Relaxed structures: KRh2P2

In KRh2P2, every Rh atom was replaced by Pd, Pt or Au. Each began in the structure of KRh2P2, and the atoms and the lattice relaxed within its symmetry.

KRh2P2 (I4/mmm), relaxed in rVV10 (VASP):
{"group": "I4/mmm", "cell": {"a": 3.957, "c": 12.943}, "sites": [["K", "2a", 0, 0, 0], ["P", "4e", 0, 0, 0.3502], ["Rh", "4d", 0, 0.5, 0.25]]}

KRh2P2 (I4/mmm), relaxed in BEEF-vdW (VASP):
{"group": "I4/mmm", "cell": {"a": 3.948, "c": 13.248}, "sites": [["K", "2a", 0, 0, 0], ["P", "4e", 0, 0, 0.3467], ["Rh", "4d", 0, 0.5, 0.25]]}

KRh2P2 (I4/mmm), relaxed in HSE06 (our DFT code):
{"group": "I4/mmm", "cell": {"a": 3.887, "c": 13.238}, "sites": [["K", "2a", 0, 0, 0], ["P", "4e", 0, 0, 0.3445], ["Rh", "4d", 0, 0.5, 0.25]]}

KRh2P2 (I4/mmm), relaxed in HISS (our DFT code):
{"group": "I4/mmm", "cell": {"a": 3.869, "c": 13.267}, "sites": [["K", "2a", 0, 0, 0], ["P", "4e", 0, 0, 0.3436], ["Rh", "4d", 0, 0.5, 0.25]]}

KPd2P2 (I4/mmm), relaxed in PBEsol (our DFT code):
{"group": "I4/mmm", "cell": {"a": 4.161, "c": 11.903}, "sites": [["K", "2a", 0, 0, 0], ["P", "4e", 0, 0, 0.3455], ["Pd", "4d", 0, 0.5, 0.25]]}

KPd2P2 (I4/mmm), relaxed in rVV10 (VASP):
{"group": "I4/mmm", "cell": {"a": 4.254, "c": 11.884}, "sites": [["K", "2a", 0, 0, 0], ["P", "4e", 0, 0, 0.3481], ["Pd", "4d", 0, 0.5, 0.25]]}

KPd2P2 (I4/mmm), relaxed in BEEF-vdW (VASP):
{"group": "I4/mmm", "cell": {"a": 4.25, "c": 12.329}, "sites": [["K", "2a", 0, 0, 0], ["P", "4e", 0, 0, 0.3426], ["Pd", "4d", 0, 0.5, 0.25]]}

KPd2P2 (I4/mmm), relaxed in r2SCAN+SOC (our DFT code):
{"group": "I4/mmm", "cell": {"a": 4.187, "c": 12.254}, "sites": [["K", "2a", 0, 0, 0], ["P", "4e", 0, 0, 0.3424], ["Pd", "4d", 0, 0.5, 0.25]]}

KPd2P2 (I4/mmm), relaxed in HSE06 (our DFT code):
{"group": "I4/mmm", "cell": {"a": 4.256, "c": 12.104}, "sites": [["K", "2a", 0, 0, 0], ["P", "4e", 0, 0, 0.3359], ["Pd", "4d", 0, 0.5, 0.25]]}

KPd2P2 (I4/mmm), relaxed in HISS (our DFT code):
{"group": "I4/mmm", "cell": {"a": 4.264, "c": 12.121}, "sites": [["K", "2a", 0, 0, 0], ["P", "4e", 0, 0, 0.3331], ["Pd", "4d", 0, 0.5, 0.25]]}

KPt2P2 (I4/mmm), unstable to distortion according to a learned potential, relaxed in PBEsol (our DFT code):
{"group": "I4/mmm", "cell": {"a": 4.208, "c": 11.973}, "sites": [["K", "2a", 0, 0, 0], ["P", "4e", 0, 0, 0.3435], ["Pt", "4d", 0, 0.5, 0.25]]}

KPt2P2 (I4/mmm), unstable to distortion according to a learned potential, relaxed in rVV10 (VASP):
{"group": "I4/mmm", "cell": {"a": 4.318, "c": 11.866}, "sites": [["K", "2a", 0, 0, 0], ["P", "4e", 0, 0, 0.3449], ["Pt", "4d", 0, 0.5, 0.25]]}

KPt2P2 (I4/mmm), unstable to distortion according to a learned potential, relaxed in BEEF-vdW (VASP):
{"group": "I4/mmm", "cell": {"a": 4.291, "c": 12.298}, "sites": [["K", "2a", 0, 0, 0], ["P", "4e", 0, 0, 0.3406], ["Pt", "4d", 0, 0.5, 0.25]]}

KPt2P2 (I4/mmm), unstable to distortion according to a learned potential, relaxed in r2SCAN+SOC (our DFT code):
{"group": "I4/mmm", "cell": {"a": 4.21, "c": 12.298}, "sites": [["K", "2a", 0, 0, 0], ["P", "4e", 0, 0, 0.342], ["Pt", "4d", 0, 0.5, 0.25]]}

KPt2P2 (I4/mmm), unstable to distortion according to a learned potential, relaxed in HSE06 (our DFT code):
{"group": "I4/mmm", "cell": {"a": 4.3, "c": 12.078}, "sites": [["K", "2a", 0, 0, 0], ["P", "4e", 0, 0, 0.3347], ["Pt", "4d", 0, 0.5, 0.25]]}

KPt2P2 (I4/mmm), unstable to distortion according to a learned potential, relaxed in HISS (our DFT code):
{"group": "I4/mmm", "cell": {"a": 4.283, "c": 12.131}, "sites": [["K", "2a", 0, 0, 0], ["P", "4e", 0, 0, 0.3336], ["Pt", "4d", 0, 0.5, 0.25]]}

KAu2P2 (I4/mmm), unstable to distortion according to a learned potential, relaxed in PBEsol (our DFT code):
{"group": "I4/mmm", "cell": {"a": 4.402, "c": 9.932}, "sites": [["Au", "4d", 0, 0.5, 0.25], ["K", "2a", 0, 0, 0], ["P", "4e", 0, 0, 0.3881]]}

KAu2P2 (I4/mmm), unstable to distortion according to a learned potential, relaxed in rVV10 (VASP):
{"group": "I4/mmm", "cell": {"a": 4.548, "c": 10.121}, "sites": [["Au", "4d", 0, 0.5, 0.25], ["K", "2a", 0, 0, 0], ["P", "4e", 0, 0, 0.3904]]}

KAu2P2 (I4/mmm), unstable to distortion according to a learned potential, relaxed in BEEF-vdW (VASP):
{"group": "I4/mmm", "cell": {"a": 4.56, "c": 10.123}, "sites": [["Au", "4d", 0, 0.5, 0.25], ["K", "2a", 0, 0, 0], ["P", "4e", 0, 0, 0.391]]}

KAu2P2 (I4/mmm), unstable to distortion according to a learned potential, relaxed in r2SCAN+SOC (our DFT code):
{"group": "I4/mmm", "cell": {"a": 4.449, "c": 9.943}, "sites": [["Au", "4d", 0, 0.5, 0.25], ["K", "2a", 0, 0, 0], ["P", "4e", 0, 0, 0.3887]]}

KAu2P2 (I4/mmm), unstable to distortion according to a learned potential, relaxed in HSE06 (our DFT code):
{"group": "I4/mmm", "cell": {"a": 4.48, "c": 9.861}, "sites": [["Au", "4d", 0, 0.5, 0.25], ["K", "2a", 0, 0, 0], ["P", "4e", 0, 0, 0.3888]]}

KAu2P2 (I4/mmm), unstable to distortion according to a learned potential, relaxed in HISS (our DFT code):
{"group": "I4/mmm", "cell": {"a": 4.466, "c": 9.801}, "sites": [["Au", "4d", 0, 0.5, 0.25], ["K", "2a", 0, 0, 0], ["P", "4e", 0, 0, 0.3893]]}

KAu2P2 (I4/mmm), held on the lattice of KRh2P2, relaxed in r2SCAN (our DFT code):
{"group": "I4/mmm", "cell": {"a": 3.9, "c": 13.132}, "sites": [["Au", "4d", 0, 0.5, 0.25], ["K", "2a", 0, 0, 0], ["P", "4e", 0, 0, 0.3702]]}

KAu2P2 (I4/mmm), held on the lattice of KRh2P2, relaxed in PBEsol (our DFT code):
{"group": "I4/mmm", "cell": {"a": 3.88, "c": 12.884}, "sites": [["Au", "4d", 0, 0.5, 0.25], ["K", "2a", 0, 0, 0], ["P", "4e", 0, 0, 0.3729]]}

KAu2P2 (I4/mmm), held on the lattice of KRh2P2, relaxed in rVV10 (VASP):
{"group": "I4/mmm", "cell": {"a": 3.957, "c": 12.943}, "sites": [["Au", "4d", 0, 0.5, 0.25], ["K", "2a", 0, 0, 0], ["P", "4e", 0, 0, 0.3764]]}

KAu2P2 (I4/mmm), held on the lattice of KRh2P2, relaxed in BEEF-vdW (VASP):
{"group": "I4/mmm", "cell": {"a": 3.948, "c": 13.248}, "sites": [["Au", "4d", 0, 0.5, 0.25], ["K", "2a", 0, 0, 0], ["P", "4e", 0, 0, 0.3709]]}

KAu2P2 (I4/mmm), held on the lattice of KRh2P2, relaxed in r2SCAN+SOC (our DFT code):
{"group": "I4/mmm", "cell": {"a": 3.9, "c": 13.13}, "sites": [["Au", "4d", 0, 0.5, 0.25], ["K", "2a", 0, 0, 0], ["P", "4e", 0, 0, 0.3694]]}

KAu2P2 (I4/mmm), held on the lattice of KRh2P2, relaxed in HSE06 (our DFT code):
{"group": "I4/mmm", "cell": {"a": 3.887, "c": 13.24}, "sites": [["Au", "4d", 0, 0.5, 0.25], ["K", "2a", 0, 0, 0], ["P", "4e", 0, 0, 0.3689]]}

KAu2P2 (I4/mmm), held on the lattice of KRh2P2, relaxed in HISS (our DFT code):
{"group": "I4/mmm", "cell": {"a": 3.869, "c": 13.266}, "sites": [["Au", "4d", 0, 0.5, 0.25], ["K", "2a", 0, 0, 0], ["P", "4e", 0, 0, 0.3678]]}
